Relaxed structures: AlBAs2

In AlBAs2, one B atom in 8 was replaced by C, Si or Sn. All runs used one cell of 32 atoms, in which the atoms and the lattice relaxed.

AlBAs2 (P-4m2), relaxed in AM05 (VASP):
{"group": "P-4m2", "cell": {"a": 3.654, "c": 10.768}, "sites": [["Al", "2g", 0, 0.5, 0.6427], ["As", "1b", 0.5, 0.5, 0], ["As", "1c", 0.5, 0.5, 0.5], ["As", "2e", 0, 0, 0.2116], ["B", "2g", 0, 0.5, 0.106]]}

AlBAs2 (P-4m2), relaxed in HISS (our DFT code):
{"group": "P-4m2", "cell": {"a": 3.635, "c": 10.728}, "sites": [["Al", "2g", 0, 0.5, 0.3577], ["As", "1a", 0, 0, 0], ["As", "1d", 0, 0, 0.5], ["As", "2f", 0.5, 0.5, 0.2127], ["B", "2g", 0, 0.5, 0.8935]]}

C substituting for B in AlBAs2 (P-4m2), 1 in 8, spin-polarized, relaxed in r2SCAN (our DFT code):
32
Lattice="7.3518 0 0 0 -7.3447 0 -3.6759 3.6724 -10.6696" pbc="T T T"
B -1.835 -3.689 -9.549
B 1.835 -3.689 -9.549
B -1.835 0.017 -9.549
B 1.835 0.017 -9.549
As -1.824 -1.836 -8.418
As 1.824 -1.836 -8.418
As -1.832 1.836 -8.392
As 1.832 1.836 -8.392
Al 0 -1.836 -6.853
Al 3.676 -1.836 -6.875
Al 0 1.836 -6.832
Al 3.676 1.836 -6.849
As 0 -3.661 -5.317
As 3.676 -3.664 -5.339
As 0 -0.012 -5.317
As 3.676 -0.009 -5.339
Al 1.848 -3.659 -3.804
Al 5.504 -3.659 -3.804
Al 1.848 -0.014 -3.804
Al 5.504 -0.014 -3.804
As 1.836 -5.509 -2.284
As 5.515 -5.509 -2.284
As 1.847 -1.836 -2.225
As 5.505 -1.836 -2.225
B 3.676 -5.509 -1.16
B 0 -5.509 -1.136
B 0 -1.836 -1.137
C 3.676 -1.836 -1.126
As 0 -3.667 -0.003
As 3.676 -3.673 -0.021
As 0 -0.006 -0.003
As 3.676 0.001 -0.021

C substituting for B in AlBAs2 (P-4m2), 1 in 8, spin-polarized, relaxed in PBEsol (our DFT code):
32
Lattice="7.3247 0 0 0 -7.3109 0 -3.6623 3.6555 -10.6446" pbc="T T T"
B -1.829 -3.676 -9.538
B 1.829 -3.676 -9.538
B -1.829 0.021 -9.538
B 1.829 0.021 -9.538
As -1.812 -1.828 -8.431
As 1.812 -1.828 -8.431
As -1.824 1.828 -8.392
As 1.824 1.828 -8.392
Al 3.662 -1.828 -6.883
Al 0 -1.828 -6.849
Al 0 1.828 -6.818
Al 3.662 1.828 -6.845
As 0 -3.638 -5.296
As 3.662 -3.644 -5.334
As 0 -0.017 -5.296
As 3.662 -0.012 -5.334
Al 1.847 -3.64 -3.784
Al 5.477 -3.64 -3.784
Al 1.847 -0.016 -3.784
Al 5.477 -0.016 -3.784
As 1.829 -5.483 -2.256
As 5.495 -5.483 -2.256
As 1.855 -1.828 -2.191
As 5.47 -1.828 -2.191
B 0 -5.483 -1.124
B 3.662 -5.483 -1.149
B 0 -1.828 -1.124
C 3.662 -1.828 -1.106
As 3.662 -3.651 -0.017
As 0 -3.648 -0.005
As 0 -0.007 -0.005
As 3.662 -0.005 -0.017

C substituting for B in AlBAs2 (P-4m2), 1 in 8, spin-polarized, relaxed in AM05 (VASP):
32
Lattice="7.3376 0 0 0 -7.3228 0 -3.6688 3.6614 -10.6624" pbc="T T T"
B -1.832 -3.682 -9.553
B 1.832 -3.682 -9.553
B -1.832 0.02 -9.553
B 1.832 0.02 -9.553
As -1.815 -1.831 -8.444
As 1.815 -1.831 -8.444
As -1.828 1.831 -8.406
As 1.828 1.831 -8.406
Al 0 -1.831 -6.86
Al 3.669 -1.831 -6.894
Al 3.669 1.831 -6.855
Al 0 1.831 -6.83
As 0 -3.644 -5.306
As 3.669 -3.649 -5.342
As 0 -0.017 -5.306
As 3.669 -0.012 -5.342
Al 1.85 -3.645 -3.79
Al 5.488 -3.645 -3.79
Al 1.85 -0.016 -3.79
Al 5.488 -0.016 -3.79
As 1.833 -5.492 -2.26
As 5.505 -5.492 -2.26
As 1.856 -1.831 -2.194
As 5.481 -1.831 -2.194
B 3.669 -5.492 -1.151
B 0 -5.492 -1.127
B 0 -1.831 -1.127
C 3.669 -1.831 -1.108
As 0 -3.654 -0.006
As 3.669 -3.657 -0.017
As 0 -0.007 -0.006
As 3.669 -0.005 -0.017

C substituting for B in AlBAs2 (P-4m2), 1 in 8, spin-polarized, relaxed in r2SCAN+D3(BJ)-ATM (our DFT code):
32
Lattice="7.326 0 0 0 -7.317 0 -3.663 3.6585 -10.635" pbc="T T T"
B -1.829 -3.676 -9.519
B 1.829 -3.676 -9.519
B -1.829 0.017 -9.519
B 1.829 0.017 -9.519
As -1.818 -1.829 -8.394
As 1.818 -1.829 -8.394
As -1.826 1.829 -8.366
As 1.826 1.829 -8.366
Al 3.663 -1.829 -6.855
Al 0 -1.829 -6.832
Al 0 1.829 -6.81
Al 3.663 1.829 -6.828
As 0 -3.646 -5.299
As 3.663 -3.649 -5.322
As 0 -0.012 -5.299
As 3.663 -0.009 -5.322
Al 1.842 -3.644 -3.79
Al 5.484 -3.644 -3.79
Al 1.842 -0.014 -3.79
Al 5.484 -0.014 -3.79
As 1.83 -5.488 -2.274
As 5.496 -5.488 -2.274
As 1.842 -1.829 -2.214
As 5.484 -1.829 -2.214
B 3.663 -5.488 -1.156
B 0 -5.488 -1.132
B 0 -1.829 -1.133
C 3.663 -1.829 -1.12
As 0 -3.652 -0.003
As 3.663 -3.658 -0.021
As 0 -0.006 -0.003
As 3.663 0 -0.021

C substituting for B in AlBAs2 (P-4m2), 1 in 8, spin-polarized, relaxed in HISS (our DFT code):
32
Lattice="7.2823 0 0 0 -7.2917 0 -3.6412 3.6459 -10.6365" pbc="T T T"
B -1.814 -3.661 -9.526
B 1.814 -3.661 -9.526
B -1.814 0.015 -9.526
B 1.814 0.015 -9.526
As -1.804 -1.823 -8.402
As 1.804 -1.823 -8.402
As -1.811 1.823 -8.377
As 1.811 1.823 -8.377
Al 3.641 -1.823 -6.861
Al 0 -1.823 -6.832
Al 0 1.823 -6.806
Al 3.641 1.823 -6.838
As 0 -3.631 -5.292
As 3.641 -3.639 -5.329
As 0 -0.015 -5.292
As 3.641 -0.007 -5.329
Al 1.838 -3.633 -3.785
Al 5.445 -3.633 -3.785
Al 1.838 -0.013 -3.785
Al 5.445 -0.013 -3.785
As 1.819 -5.469 -2.268
As 5.463 -5.469 -2.268
As 1.853 -1.823 -2.205
As 5.429 -1.823 -2.205
B 3.641 -5.469 -1.155
B 0 -5.469 -1.131
B 0 -1.823 -1.122
C 3.641 -1.823 -1.106
As 0 -3.641 -0.003
As 3.641 -3.646 -0.033
As 0 -0.005 -0.003
As 3.641 0 -0.033

C substituting for B in AlBAs2 (P-4m2), 1 in 8, spin-polarized, relaxed in HSE06 (our DFT code):
32
Lattice="7.315 0 0 0 -7.3272 0 -3.6575 3.6636 -10.6802" pbc="T T T"
B -1.822 -3.679 -9.565
B 1.822 -3.679 -9.565
B -1.822 0.015 -9.565
B 1.822 0.015 -9.565
As -1.813 -1.832 -8.439
As 1.813 -1.832 -8.439
As -1.819 1.832 -8.414
As 1.819 1.832 -8.414
Al 0 -1.832 -6.861
Al 3.658 -1.832 -6.889
Al 3.658 1.832 -6.868
Al 0 1.832 -6.836
As 3.658 -3.657 -5.351
As 3.658 -0.007 -5.351
As 0 -3.649 -5.315
As 0 -0.015 -5.315
Al 1.845 -3.651 -3.8
Al 5.47 -3.651 -3.8
Al 1.845 -0.012 -3.8
Al 5.47 -0.012 -3.8
As 1.827 -5.495 -2.273
As 5.488 -5.495 -2.273
As 1.856 -1.832 -2.216
As 5.459 -1.832 -2.216
B 3.658 -5.495 -1.156
B 0 -5.495 -1.134
B 0 -1.832 -1.126
C 3.658 -1.832 -1.109
As 0 -3.659 -0.003
As 3.658 -3.668 -0.029
As 0 -0.005 -0.003
As 3.658 0.004 -0.029

Si substituting for B in AlBAs2 (P-4m2), 1 in 8, relaxed in r2SCAN (our DFT code):
32
Lattice="7.4835 0 0 0 -7.4 0 -3.7417 3.7 -10.684" pbc="T T T"
As 3.742 -3.689 -10.668
As 3.742 -0.011 -10.668
As 0 -3.578 -10.588
As 0 -0.122 -10.588
B -1.904 -3.684 -9.526
B 1.904 -3.684 -9.526
B -1.904 -0.016 -9.526
B 1.904 -0.016 -9.526
As -1.896 -1.85 -8.366
As 1.896 -1.85 -8.366
As -1.885 1.85 -8.413
As 1.885 1.85 -8.413
Al 0 -1.85 -6.868
Al 0 1.85 -6.921
Al 3.742 1.85 -6.858
Al 3.742 -1.85 -6.819
As 0 -3.727 -5.383
As 0 0.027 -5.383
As 3.742 -3.706 -5.311
As 3.742 0.006 -5.311
Al 1.842 -3.751 -3.855
Al 5.641 -3.751 -3.855
Al 1.842 0.052 -3.855
Al 5.641 0.052 -3.855
As 1.666 -1.85 -2.381
As 5.817 -1.85 -2.381
As 1.871 -5.55 -2.247
As 5.612 -5.55 -2.247
Si 3.742 -1.85 -1.247
B 0 -5.55 -1.123
B 3.742 -5.55 -1.125
B 0 -1.85 -1.11

Si substituting for B in AlBAs2 (P-4m2), 1 in 8, relaxed in PBEsol (our DFT code):
32
Lattice="7.4504 0 0 0 -7.3727 0 -3.7252 3.6863 -10.6748" pbc="T T T"
As 3.725 -3.675 -10.657
As 3.725 -0.012 -10.657
As 0 -3.559 -10.57
As 0 -0.127 -10.57
B -1.896 -3.671 -9.525
B 1.896 -3.671 -9.525
B -1.896 -0.015 -9.525
B 1.896 -0.015 -9.525
As -1.89 -1.843 -8.378
As 1.89 -1.843 -8.378
As -1.879 1.843 -8.43
As 1.879 1.843 -8.43
Al 0 -1.843 -6.872
Al 0 1.843 -6.933
Al 3.725 1.843 -6.861
Al 3.725 -1.843 -6.818
As 0 -3.718 -5.384
As 0 0.032 -5.384
As 3.725 -3.694 -5.303
As 3.725 0.008 -5.303
Al 1.831 -3.749 -3.844
Al 5.62 -3.749 -3.844
Al 1.831 0.063 -3.844
Al 5.62 0.063 -3.844
As 1.645 -1.843 -2.377
As 5.805 -1.843 -2.377
As 1.864 -5.53 -2.214
As 5.587 -5.53 -2.214
Si 3.725 -1.843 -1.244
B 0 -5.53 -1.111
B 3.725 -5.53 -1.113
B 0 -1.843 -1.095

Si substituting for B in AlBAs2 (P-4m2), 1 in 8, relaxed in AM05 (VASP):
32
Lattice="7.4642 0 0 0 -7.3849 0 -3.7321 3.6925 -10.6911" pbc="T T T"
As 3.732 -3.681 -10.673
As 3.732 -0.011 -10.673
As 0 -3.566 -10.588
As 0 -0.126 -10.588
B -1.898 -3.678 -9.539
B 1.898 -3.678 -9.539
B -1.898 -0.015 -9.539
B 1.898 -0.015 -9.539
As -1.892 -1.846 -8.392
As 1.892 -1.846 -8.392
As -1.882 1.846 -8.442
As 1.882 1.846 -8.442
Al 0 -1.846 -6.881
Al 0 1.846 -6.942
Al 3.732 1.846 -6.87
Al 3.732 -1.846 -6.829
As 0 -3.724 -5.391
As 0 0.032 -5.391
As 3.732 -3.7 -5.312
As 3.732 0.007 -5.312
Al 1.835 -3.754 -3.849
Al 5.629 -3.754 -3.849
Al 1.835 0.061 -3.849
Al 5.629 0.061 -3.849
As 1.647 -1.846 -2.379
As 5.817 -1.846 -2.379
As 1.867 -5.539 -2.218
As 5.597 -5.539 -2.218
Si 3.732 -1.846 -1.249
B 0 -5.539 -1.113
B 3.732 -5.539 -1.115
B 0 -1.846 -1.096

Si substituting for B in AlBAs2 (P-4m2), 1 in 8, relaxed in r2SCAN+D3(BJ)-ATM (our DFT code):
32
Lattice="7.4568 0 0 0 -7.3733 0 -3.7284 3.6866 -10.6505" pbc="T T T"
As 3.728 -3.675 -10.634
As 0 -3.566 -10.555
As 0 -0.121 -10.555
As 3.728 -0.011 -10.634
B -1.897 -3.671 -9.497
B 1.897 -3.671 -9.497
B -1.897 -0.016 -9.497
B 1.897 -0.016 -9.497
As -1.878 1.843 -8.389
As 1.878 1.843 -8.389
As -1.889 -1.843 -8.341
As 1.889 -1.843 -8.341
Al 0 1.843 -6.901
Al 0 -1.843 -6.847
Al 3.728 -1.843 -6.798
Al 3.728 1.843 -6.837
As 0 -3.714 -5.366
As 0 0.028 -5.366
As 3.728 -3.693 -5.294
As 3.728 0.006 -5.294
Al 1.836 -3.739 -3.842
Al 5.621 -3.739 -3.842
Al 1.836 0.052 -3.842
Al 5.621 0.052 -3.842
As 1.659 -1.843 -2.373
As 5.798 -1.843 -2.373
As 1.865 -5.53 -2.237
As 5.592 -5.53 -2.237
Si 3.728 -1.843 -1.244
B 0 -5.53 -1.119
B 3.728 -5.53 -1.122
B 0 -1.843 -1.104

Si substituting for B in AlBAs2 (P-4m2), 1 in 8, relaxed in HSE06 (our DFT code):
32
Lattice="7.4351 0 0 0 -7.4003 0 -3.7176 3.7001 -10.7027" pbc="T T T"
As 3.718 -3.687 -10.692
As 3.718 -0.013 -10.692
As 0 -3.568 -10.615
As 0 -0.132 -10.615
B -1.888 -3.681 -9.54
B 1.888 -3.681 -9.54
B -1.888 -0.019 -9.54
B 1.888 -0.019 -9.54
As -1.883 -1.85 -8.391
As 1.883 -1.85 -8.391
As -1.869 1.85 -8.445
As 1.869 1.85 -8.445
Al 0 -1.85 -6.879
Al 0 1.85 -6.935
Al 3.718 1.85 -6.879
Al 3.718 -1.85 -6.831
As 0 -3.729 -5.393
As 0 0.029 -5.393
As 3.718 -3.71 -5.325
As 3.718 0.009 -5.325
Al 1.832 -3.755 -3.855
Al 5.603 -3.755 -3.855
Al 1.832 0.055 -3.855
Al 5.603 0.055 -3.855
As 1.659 -1.85 -2.382
As 5.776 -1.85 -2.382
As 1.858 -5.55 -2.241
As 5.577 -5.55 -2.241
Si 3.718 -1.85 -1.224
B 0 -5.55 -1.122
B 3.718 -5.55 -1.125
B 0 -1.85 -1.106

Sn substituting for B in AlBAs2 (P-4m2), 1 in 8, relaxed in r2SCAN (our DFT code):
32
Lattice="7.5658 0 0 0 -7.4615 0 -3.7829 3.7308 -10.7085" pbc="T T T"
As 3.783 -3.707 -10.692
As 3.783 -0.024 -10.692
As 0 -3.505 -10.513
As 0 -0.226 -10.513
B -1.956 -3.685 -9.522
B 1.956 -3.685 -9.522
B -1.956 -0.045 -9.522
B 1.956 -0.045 -9.522
As -1.926 1.865 -8.443
As 1.926 1.865 -8.443
As -1.954 -1.865 -8.334
As 1.954 -1.865 -8.334
Al 0 1.865 -7.008
Al 0 -1.865 -6.894
Al 3.783 1.865 -6.866
Al 3.783 -1.865 -6.766
As 0 -3.79 -5.454
As 0 0.059 -5.454
As 3.783 -3.753 -5.289
As 3.783 0.023 -5.289
Al 1.825 -3.83 -3.894
Al 5.74 -3.83 -3.894
Al 1.825 0.1 -3.894
Al 5.74 0.1 -3.894
As 1.547 -1.865 -2.522
As 6.019 -1.865 -2.522
As 1.891 -5.596 -2.225
As 5.674 -5.596 -2.225
Sn 3.783 -1.865 -1.277
B 0 -5.596 -1.121
B 3.783 -5.596 -1.095
B 0 -1.865 -1.124

Sn substituting for B in AlBAs2 (P-4m2), 1 in 8, relaxed in PBEsol (our DFT code):
32
Lattice="7.5335 0 0 0 -7.4238 0 -3.7668 3.7119 -10.6991" pbc="T T T"
As 3.767 -3.69 -10.68
As 3.767 -0.022 -10.68
As 0 -3.494 -10.5
As 0 -0.217 -10.5
B -1.945 -3.672 -9.52
B 1.945 -3.672 -9.52
B -1.945 -0.04 -9.52
B 1.945 -0.04 -9.52
As -1.925 1.856 -8.457
As 1.925 1.856 -8.457
As -1.946 -1.856 -8.346
As 1.946 -1.856 -8.346
Al 0 1.856 -7.026
Al 0 -1.856 -6.895
Al 3.767 1.856 -6.859
Al 3.767 -1.856 -6.762
As 0 -3.78 -5.458
As 0 0.068 -5.458
As 3.767 -3.734 -5.272
As 3.767 0.023 -5.272
Al 1.81 -3.827 -3.88
Al 5.724 -3.827 -3.88
Al 1.81 0.115 -3.88
Al 5.724 0.115 -3.88
As 1.505 -1.856 -2.524
As 6.028 -1.856 -2.524
As 1.887 -5.568 -2.185
As 5.646 -5.568 -2.185
Sn 3.767 -1.856 -1.315
B 0 -5.568 -1.104
B 3.767 -5.568 -1.078
B 0 -1.856 -1.101

Sn substituting for B in AlBAs2 (P-4m2), 1 in 8, relaxed in AM05 (VASP):
32
Lattice="7.5439 0 0 0 -7.437 0 -3.772 3.7185 -10.7192" pbc="T T T"
As 3.772 -3.697 -10.7
As 3.772 -0.021 -10.7
As 0 -3.497 -10.518
As 0 -0.221 -10.518
B -1.947 -3.678 -9.537
B 1.947 -3.678 -9.537
B -1.947 -0.04 -9.537
B 1.947 -0.04 -9.537
As -1.926 1.859 -8.473
As 1.926 1.859 -8.473
As -1.949 -1.859 -8.362
As 1.949 -1.859 -8.362
Al 0 1.859 -7.037
Al 0 -1.859 -6.91
Al 3.772 1.859 -6.873
Al 3.772 -1.859 -6.775
As 0 -3.785 -5.468
As 0 0.067 -5.468
As 3.772 -3.742 -5.284
As 3.772 0.024 -5.284
Al 1.813 -3.834 -3.888
Al 5.731 -3.834 -3.888
Al 1.813 0.116 -3.888
Al 5.731 0.116 -3.888
As 1.512 -1.859 -2.53
As 6.032 -1.859 -2.53
As 1.889 -5.578 -2.189
As 5.655 -5.578 -2.189
Sn 3.772 -1.859 -1.309
B 0 -5.578 -1.107
B 3.772 -5.578 -1.083
B 0 -1.859 -1.106

Sn substituting for B in AlBAs2 (P-4m2), 1 in 8, relaxed in r2SCAN+D3(BJ)-ATM (our DFT code):
32
Lattice="7.5383 0 0 0 -7.4345 0 -3.7692 3.7173 -10.6746" pbc="T T T"
As 3.769 -3.693 -10.658
As 3.769 -0.024 -10.658
As 0 -3.493 -10.479
As 0 -0.224 -10.479
B -1.95 -3.672 -9.492
B 1.95 -3.672 -9.492
B -1.95 -0.045 -9.492
B 1.95 -0.045 -9.492
As -1.92 1.859 -8.419
As 1.92 1.859 -8.419
As -1.948 -1.859 -8.308
As 1.948 -1.859 -8.308
Al 0 1.859 -6.989
Al 0 -1.859 -6.872
Al 3.769 1.859 -6.844
Al 3.769 -1.859 -6.742
As 0 -3.778 -5.438
As 0 0.06 -5.438
As 3.769 -3.741 -5.27
As 3.769 0.023 -5.27
Al 1.818 -3.819 -3.881
Al 5.721 -3.819 -3.881
Al 1.818 0.102 -3.881
Al 5.721 0.102 -3.881
As 1.538 -1.859 -2.516
As 6 -1.859 -2.516
As 1.885 -5.576 -2.214
As 5.653 -5.576 -2.214
Sn 3.769 -1.859 -1.276
B 0 -5.576 -1.116
B 3.769 -5.576 -1.091
B 0 -1.859 -1.116

Sn substituting for B in AlBAs2 (P-4m2), 1 in 8, relaxed in HSE06 (our DFT code):
32
Lattice="7.5282 0 0 0 -7.4466 0 -3.7641 3.7233 -10.7377" pbc="T T T"
As 3.764 -3.698 -10.723
As 3.764 -0.025 -10.723
As 0 -3.499 -10.546
As 0 -0.225 -10.546
B -1.943 -3.676 -9.544
B 1.943 -3.676 -9.544
B -1.943 -0.047 -9.544
B 1.943 -0.047 -9.544
As -1.918 1.862 -8.481
As 1.918 1.862 -8.481
As -1.944 -1.862 -8.364
As 1.944 -1.862 -8.364
Al 0 1.862 -7.038
Al 0 -1.862 -6.913
Al 3.764 1.862 -6.888
Al 3.764 -1.862 -6.782
As 0 -3.789 -5.474
As 0 0.066 -5.474
As 3.764 -3.749 -5.299
As 3.764 0.025 -5.299
Al 1.81 -3.827 -3.898
Al 5.718 -3.827 -3.898
Al 1.81 0.104 -3.898
Al 5.718 0.104 -3.898
As 1.523 -1.862 -2.53
As 6.006 -1.862 -2.53
As 1.881 -5.585 -2.22
As 5.648 -5.585 -2.22
Sn 3.764 -1.862 -1.29
B 0 -5.585 -1.119
B 3.764 -5.585 -1.09
B 0 -1.862 -1.117
